Relaxed structures: CoNiAl2

Superlattices of CoNiAl2 and CoIrAl2 were built with (001) interfaces. Each has n planes of Ni and then n of Ir, and n was varied. Each stands free: its atoms and lattice relaxed, so the two kinds of layer share one in-plane lattice. The two pure crystals are given unstrained, in the same structure.

Co2NiIrAl4 (P4/mmm), 2 + 2 superlattice, relaxed in PBEsol (VASP):
{"group": "P4/mmm", "cell": {"a": 4.076, "c": 11.556}, "sites": [["Al", "2e", 0, 0.5, 0.5], ["Al", "2f", 0, 0.5, 0], ["Al", "4i", 0, 0.5, 0.2585], ["Co", "2h", 0.5, 0.5, 0.1295], ["Co", "2h", 0.5, 0.5, 0.3801], ["Ir", "2g", 0, 0, 0.1293], ["Ni", "2g", 0, 0, 0.3778]]}

CoIrAl2 (P4/mmm), spin-polarized, relaxed in PBEsol (VASP):
{"group": "P4/mmm", "cell": {"a": 4.125, "c": 2.932}, "sites": [["Al", "2e", 0, 0.5, 0.5], ["Co", "1c", 0.5, 0.5, 0], ["Ir", "1a", 0, 0, 0]]}
